Relaxed structures: BaScSn

Films of BaScSn with (100) faces were cut to different thicknesses. Each has the bulk's composition, and bare surfaces. Indices refer to the conventional cell of the ordered crystal (P4/nmm). The in-plane lattice was held at the bulk's, and all atoms relaxed.

BaScSn (P4/nmm), relaxed in PBEsol:
{"group": "P4/nmm", "origin": 2, "cell": {"a": 4.97, "c": 7.953}, "sites": [["Ba", "2c", 0.25, 0.25, 0.6553], ["Sc", "2a", 0.25, 0.75, 0], ["Sn", "2c", 0.25, 0.25, 0.1991]]}

BaScSn (P4/nmm), relaxed in r2SCAN+rVV10:
{"group": "P4/nmm", "origin": 2, "cell": {"a": 5.028, "c": 7.985}, "sites": [["Ba", "2c", 0.25, 0.25, 0.6551], ["Sc", "2a", 0.25, 0.75, 0], ["Sn", "2c", 0.25, 0.25, 0.1975]]}

The (100) surface of BaScSn (P4/nmm), 5.0 Å film, relaxed in r2SCAN:
6
Lattice="5.0498 0 0 0 8.0527 0 0 0 15.4816" pbc="T T F"
Ba 2.525 2.836 6.114
Sc 0 7.675 6.601
Sn 2.525 6.25 7.026
Sn 0 1.802 8.455
Sc 2.525 0.378 8.881
Ba 0 5.216 9.368

The (100) surface of BaScSn (P4/nmm), 5.0 Å film, relaxed in PBEsol:
6
Lattice="4.9695 0 0 0 7.9542 0 0 0 15.4816" pbc="T T F"
Ba 2.485 2.777 6.163
Sc 0 7.59 6.646
Sn 2.485 6.126 7.016
Sn 0 1.828 8.466
Sc 2.485 0.364 8.836
Ba 0 5.178 9.319

The (100) surface of BaScSn (P4/nmm), 5.0 Å film, relaxed in r2SCAN+rVV10:
6
Lattice="5.0276 0 0 0 7.9868 0 0 0 15.4816" pbc="T T F"
Ba 2.514 2.809 6.098
Sc 0 7.605 6.588
Sn 2.514 6.196 7.034
Sn 0 1.79 8.447
Sc 2.514 0.382 8.894
Ba 0 5.178 9.383

The (100) surface of BaScSn (P4/nmm), 7.4 Å film, relaxed in r2SCAN:
9
Lattice="5.0498 0 0 0 8.0527 0 0 0 17.9631" pbc="T T F"
Ba 2.525 2.778 6.182
Sn 2.525 6.522 6.538
Sc 0 7.946 6.529
Sc 2.525 0.083 8.982
Sn 0 1.638 8.982
Ba 0 5.217 8.982
Sn 2.525 6.522 11.425
Sc 0 7.946 11.434
Ba 2.525 2.778 11.781

The (100) surface of BaScSn (P4/nmm), 7.4 Å film, relaxed in PBEsol:
9
Lattice="4.9695 0 0 0 7.9542 0 0 0 17.9631" pbc="T T F"
Ba 2.485 2.757 6.345
Sn 2.485 6.412 6.546
Sc 0 7.833 6.619
Sc 2.485 0.062 8.982
Sn 0 1.683 8.982
Ba 0 5.174 8.982
Sc 0 7.833 11.344
Sn 2.485 6.412 11.417
Ba 2.485 2.757 11.618

The (100) surface of BaScSn (P4/nmm), 7.4 Å film, relaxed in r2SCAN+rVV10:
9
Lattice="5.0276 0 0 0 7.9868 0 0 0 17.9631" pbc="T T F"
Ba 2.514 2.765 6.193
Sn 2.514 6.458 6.544
Sc 0 7.882 6.528
Sc 2.514 0.082 8.982
Sn 0 1.626 8.982
Ba 0 5.17 8.982
Sn 2.514 6.458 11.419
Sc 0 7.882 11.435
Ba 2.514 2.765 11.77

The (100) surface of BaScSn (P4/nmm), 9.9 Å film, relaxed in r2SCAN:
12
Lattice="5.0498 0 0 0 8.0527 0 0 0 20.4446" pbc="T T F"
Ba 2.525 2.615 6.165
Sc 0 7.761 6.53
Sn 2.525 6.316 6.613
Sn 0 1.547 8.845
Ba 0 5.17 9.01
Sc 2.525 8.028 8.988
Ba 2.525 2.883 11.435
Sc 0 0.025 11.456
Sn 2.525 6.505 11.599
Sn 0 1.737 13.832
Sc 2.525 0.292 13.915
Ba 0 5.438 14.279

The (100) surface of BaScSn (P4/nmm), 9.9 Å film, relaxed in PBEsol:
12
Lattice="4.9695 0 0 0 7.9542 0 0 0 20.4446" pbc="T T F"
Ba 2.485 2.534 6.34
Sc 0 7.537 6.632
Sn 2.485 6.101 6.707
Sn 0 1.519 8.809
Sc 2.485 7.866 9.014
Ba 0 5.068 9.132
Ba 2.485 2.887 11.313
Sc 0 0.088 11.431
Sn 2.485 6.435 11.636
Sn 0 1.854 13.738
Sc 2.485 0.417 13.813
Ba 0 5.42 14.105

The (100) surface of BaScSn (P4/nmm), 9.9 Å film, relaxed in r2SCAN+rVV10:
12
Lattice="5.0276 0 0 0 7.9868 0 0 0 20.4446" pbc="T T F"
Ba 2.514 2.591 6.182
Sc 0 7.672 6.533
Sn 2.514 6.232 6.635
Sn 0 1.529 8.838
Ba 0 5.115 9.04
Sc 2.514 7.952 8.993
Ba 2.514 2.872 11.405
Sc 0 0.035 11.451
Sn 2.514 6.457 11.607
Sn 0 1.754 13.81
Sc 2.514 0.314 13.912
Ba 0 5.396 14.263

The (100) surface of BaScSn (P4/nmm), 12.4 Å film, relaxed in r2SCAN:
15
Lattice="5.0498 0 0 0 8.0527 0 0 0 22.9262" pbc="T T F"
Ba 2.525 2.736 6.138
Sn 2.525 6.462 6.533
Sc 0 7.901 6.492
Sc 2.525 0.065 8.944
Sn 0 1.632 8.874
Ba 0 5.261 8.943
Sc 0 0.069 11.463
Ba 2.525 2.813 11.463
Sn 2.525 6.538 11.463
Sc 2.525 0.065 13.982
Ba 0 5.261 13.983
Sn 0 1.632 14.052
Sn 2.525 6.462 16.393
Sc 0 7.901 16.434
Ba 2.525 2.736 16.788

The (100) surface of BaScSn (P4/nmm), 12.4 Å film, relaxed in PBEsol:
15
Lattice="4.9695 0 0 0 7.9542 0 0 0 22.9262" pbc="T T F"
Ba 2.485 2.706 6.321
Sn 2.485 6.332 6.605
Sc 0 7.766 6.592
Sn 0 1.646 8.889
Sc 2.485 0.061 8.974
Ba 0 5.202 9.031
Sc 0 0.111 11.463
Ba 2.485 2.822 11.463
Sn 2.485 6.47 11.463
Ba 0 5.202 13.895
Sc 2.485 0.061 13.953
Sn 0 1.646 14.037
Sn 2.485 6.332 16.321
Sc 0 7.766 16.335
Ba 2.485 2.706 16.606

The (100) surface of BaScSn (P4/nmm), 12.4 Å film, relaxed in r2SCAN+rVV10:
15
Lattice="5.0276 0 0 0 7.9868 0 0 0 22.9262" pbc="T T F"
Ba 2.514 2.724 6.164
Sc 0 7.826 6.498
Sn 2.514 6.393 6.554
Sn 0 1.622 8.873
Sc 2.514 0.066 8.951
Ba 0 5.211 8.971
Sc 0 0.084 11.463
Ba 2.514 2.808 11.463
Sn 2.514 6.486 11.463
Sc 2.514 0.066 13.975
Ba 0 5.211 13.955
Sn 0 1.622 14.053
Sn 2.514 6.393 16.373
Sc 0 7.826 16.429
Ba 2.514 2.724 16.762
